Relaxed structures: Hf3S3Se2Te

One point defect at a time was put into a sheet of Hf3S3Se2Te: Hf vacancy (next to 5 S and 1 Se); S-on-Se antisite (site 1 of 2). The perfect cell has 27 atoms. Its lattice was held, and the atoms relaxed.

A sheet of Hf3S3Se2Te, relaxed in HSE06 (VASP):
27
Lattice="2.1131 -10.9878 0 8.4371 7.3196 0 0 0 16.4762" pbc="T T F"
Se 3.517 -6.92 6.56
Se 6.324 -4.481 6.606
Se 2.813 -3.257 6.56
Se 5.62 -0.818 6.606
Se 2.108 0.405 6.56
Se 4.916 2.844 6.606
S 9.154 -2.038 6.704
S 8.449 1.625 6.704
S 7.745 5.288 6.704
Hf 4.87 -8.558 8.132
Hf 4.166 -4.896 8.132
Hf 10.524 -3.673 8.116
Hf 7.114 -2.43 8.12
Hf 3.462 -1.233 8.132
Hf 9.82 -0.011 8.116
Hf 6.41 1.233 8.12
Hf 9.116 3.652 8.116
Hf 5.705 4.895 8.12
S 2.765 -8.963 9.495
S 2.06 -5.301 9.495
S 8.473 -4.068 9.515
S 1.356 -1.638 9.495
S 7.768 -0.405 9.515
S 7.064 3.257 9.515
Te 5.645 -6.511 9.992
Te 4.941 -2.848 9.992
Te 4.236 0.815 9.992

A sheet of Hf3S3Se2Te, relaxed in PBEsol (VASP):
27
Lattice="2.0735 -10.7822 0 8.3445 7.1952 0 0 0 16.4762" pbc="T T F"
Se 3.458 -6.789 6.537
Se 2.767 -3.195 6.537
Se 2.076 0.399 6.537
Se 6.232 -4.392 6.578
Se 5.541 -0.798 6.578
Se 4.85 2.796 6.578
S 9.047 -1.987 6.684
S 8.355 1.607 6.684
S 7.664 5.201 6.684
Hf 4.796 -8.395 8.123
Hf 4.105 -4.801 8.123
Hf 10.39 -3.592 8.129
Hf 7.032 -2.375 8.109
Hf 3.413 -1.207 8.123
Hf 9.698 0.002 8.129
Hf 6.341 1.219 8.109
Hf 9.007 3.596 8.129
Hf 5.65 4.813 8.109
S 2.729 -8.793 9.524
S 2.038 -5.199 9.524
S 8.355 -3.984 9.538
S 1.346 -1.605 9.524
S 7.664 -0.39 9.538
S 6.973 3.204 9.538
Te 5.581 -6.381 10.017
Te 4.889 -2.787 10.017
Te 4.198 0.807 10.017

A sheet of Hf3S3Se2Te, relaxed in r2SCAN (VASP):
27
Lattice="2.1192 -11.0195 0 8.4665 7.3417 0 0 0 16.4762" pbc="T T F"
Se 3.527 -6.94 6.562
Se 6.346 -4.493 6.611
Se 2.82 -3.267 6.562
Se 5.639 -0.82 6.611
Se 2.114 0.407 6.562
Se 4.933 2.853 6.611
S 9.185 -2.043 6.704
S 8.478 1.63 6.704
S 7.772 5.304 6.704
Hf 4.884 -8.583 8.13
Hf 4.178 -4.91 8.13
Hf 10.559 -3.683 8.116
Hf 7.142 -2.436 8.12
Hf 3.471 -1.237 8.13
Hf 9.852 -0.01 8.116
Hf 6.435 1.238 8.12
Hf 9.146 3.663 8.116
Hf 5.729 4.911 8.12
S 2.771 -8.99 9.49
S 2.065 -5.316 9.49
S 8.503 -4.078 9.513
S 1.358 -1.643 9.49
S 7.797 -0.405 9.513
S 7.09 3.268 9.513
Te 5.663 -6.529 9.993
Te 4.957 -2.856 9.993
Te 4.25 0.817 9.993

A neutral Hf vacancy (next to 5 S and 1 Se) in a sheet of Hf3S3Se2Te, 27-atom cell, relaxed in HSE06 (VASP):
26
Lattice="2.1131 -10.9878 0 8.4371 7.3196 0 0 0 16.4762" pbc="T T F"
Se 3.433 -6.919 6.377
Se 2.79 -3.262 6.413
Se 2.031 0.373 6.377
Se 6.496 -4.53 6.586
Se 5.761 -0.709 6.586
Se 4.934 2.848 6.61
S 9.203 -2.028 6.723
S 8.552 1.803 7.08
S 7.906 5.16 7.08
Hf 4.794 -8.573 7.849
Hf 4.193 -4.797 7.785
Hf 3.523 -1.315 7.785
Hf 10.536 -3.673 8.121
Hf 7.142 -2.425 8.119
Hf 9.831 -0.006 8.121
Hf 6.547 1.295 8.176
Hf 5.856 4.888 8.176
S 2.762 -8.964 9.428
S 8.474 -4.058 9.568
S 7.773 -0.414 9.568
S 2.806 -5.697 9.683
S 1.901 -0.994 9.683
Te 4.923 -2.851 9.802
S 6.066 3.066 9.863
Te 5.1 -6.609 10.02
Te 3.693 0.704 10.02

A neutral Hf vacancy (next to 5 S and 1 Se) in a sheet of Hf3S3Se2Te, 27-atom cell, relaxed in PBEsol (VASP):
26
Lattice="2.0735 -10.7822 0 8.3445 7.1952 0 0 0 16.4762" pbc="T T F"
Se 3.366 -6.782 6.357
Se 2.679 -3.212 6.431
Se 1.992 0.359 6.357
Se 6.407 -4.422 6.543
Se 5.692 -0.705 6.543
Se 4.885 2.803 6.555
S 9.116 -1.974 6.736
S 8.438 1.815 7.085
S 7.818 5.038 7.085
Hf 4.737 -8.406 7.834
Hf 4.131 -4.713 7.788
Hf 3.47 -1.279 7.788
Hf 7.057 -2.37 8.117
Hf 9.716 0.026 8.155
Hf 6.431 1.257 8.158
Hf 5.748 4.812 8.158
Hf 8.342 7.174 8.155
S 2.757 -8.787 9.465
S 8.358 -3.985 9.591
S 7.666 -0.387 9.591
S 2.764 -5.562 9.694
S 1.886 -0.998 9.694
Te 4.877 -2.789 9.822
S 5.901 2.998 9.891
Te 5.134 -6.485 10.002
Te 3.745 0.739 10.002

A neutral Hf vacancy (next to 5 S and 1 Se) in a sheet of Hf3S3Se2Te, 27-atom cell, relaxed in r2SCAN (VASP):
26
Lattice="2.1192 -11.0195 0 8.4665 7.3417 0 0 0 16.4762" pbc="T T F"
Se 3.449 -6.936 6.373
Se 2.78 -3.274 6.432
Se 2.043 0.374 6.373
Se 6.51 -4.542 6.597
Se 5.774 -0.714 6.597
Se 4.948 2.856 6.619
S 9.23 -2.034 6.722
S 8.578 1.805 7.067
S 7.93 5.179 7.067
Hf 4.803 -8.599 7.847
Hf 4.201 -4.814 7.789
Hf 3.529 -1.317 7.789
Hf 10.571 -3.685 8.112
Hf 7.168 -2.431 8.125
Hf 9.863 -0.003 8.112
Hf 6.573 1.302 8.175
Hf 5.881 4.902 8.175
S 2.77 -8.99 9.418
S 8.51 -4.071 9.566
S 7.806 -0.409 9.566
S 2.796 -5.71 9.679
S 1.891 -1.007 9.679
Te 4.944 -2.858 9.81
S 6.133 3.084 9.864
Te 5.124 -6.627 10.023
Te 3.714 0.709 10.023

A neutral S-on-Se antisite (site 1 of 2) in a sheet of Hf3S3Se2Te, 27-atom cell, relaxed in HSE06 (VASP):
27
Lattice="2.1131 -10.9878 0 8.4371 7.3196 0 0 0 16.4762" pbc="T T F"
Se 3.523 -6.934 6.553
Se 6.326 -4.481 6.59
Se 2.813 -3.241 6.553
Se 5.606 -0.818 6.601
Se 4.902 2.838 6.601
S 9.166 -2.046 6.696
S 8.449 1.625 6.693
S 7.753 5.3 6.696
S 2.11 0.406 6.757
Hf 4.864 -8.58 8.134
Hf 4.167 -4.896 8.117
Hf 10.542 -3.67 8.113
Hf 7.115 -2.432 8.108
Hf 3.447 -1.216 8.134
Hf 9.822 -0.012 8.104
Hf 6.409 1.232 8.108
Hf 9.117 3.654 8.104
Hf 5.705 4.897 8.108
S 2.754 -8.953 9.504
S 2.063 -5.3 9.478
S 8.475 -4.067 9.506
S 1.35 -1.652 9.504
S 7.767 -0.408 9.5
S 7.062 3.259 9.5
Te 5.644 -6.509 9.98
Te 4.941 -2.85 9.98
Te 4.249 0.817 10

A neutral S-on-Se antisite (site 1 of 2) in a sheet of Hf3S3Se2Te, 27-atom cell, relaxed in PBEsol (VASP):
27
Lattice="2.0735 -10.7822 0 8.3445 7.1952 0 0 0 16.4762" pbc="T T F"
Se 3.465 -6.802 6.531
Se 2.768 -3.18 6.531
Se 6.234 -4.392 6.563
Se 5.528 -0.798 6.574
Se 4.838 2.792 6.574
S 9.057 -1.996 6.676
S 2.078 0.4 6.733
S 8.355 1.607 6.674
S 7.671 5.213 6.676
Hf 4.789 -8.416 8.122
Hf 4.106 -4.801 8.108
Hf 10.407 -3.589 8.124
Hf 7.032 -2.376 8.098
Hf 3.399 -1.19 8.122
Hf 9.701 0 8.119
Hf 6.341 1.219 8.099
Hf 9.009 3.598 8.119
Hf 5.649 4.815 8.098
S 2.718 -8.783 9.532
S 2.04 -5.198 9.509
S 8.359 -3.983 9.529
S 1.34 -1.617 9.532
S 7.663 -0.392 9.524
S 6.971 3.206 9.524
Te 5.58 -6.379 10.005
Te 4.89 -2.788 10.005
Te 4.209 0.809 10.023

A neutral S-on-Se antisite (site 1 of 2) in a sheet of Hf3S3Se2Te, 27-atom cell, relaxed in r2SCAN (VASP):
27
Lattice="2.1192 -11.0195 0 8.4665 7.3417 0 0 0 16.4762" pbc="T T F"
Se 3.536 -6.954 6.554
Se 6.347 -4.493 6.597
Se 2.824 -3.25 6.554
Se 5.625 -0.819 6.608
Se 4.92 2.847 6.608
S 9.195 -2.052 6.694
S 8.475 1.63 6.691
S 7.778 5.316 6.694
S 2.117 0.407 6.759
Hf 4.877 -8.605 8.133
Hf 4.178 -4.91 8.117
Hf 10.577 -3.679 8.109
Hf 7.141 -2.438 8.11
Hf 3.457 -1.219 8.133
Hf 9.854 -0.011 8.099
Hf 6.433 1.237 8.112
Hf 9.147 3.665 8.099
Hf 5.728 4.913 8.11
S 2.759 -8.979 9.498
S 2.066 -5.316 9.472
S 8.508 -4.077 9.504
S 1.351 -1.658 9.498
S 7.798 -0.407 9.498
S 7.091 3.271 9.498
Te 5.663 -6.527 9.983
Te 4.957 -2.857 9.983
Te 4.264 0.82 10.004
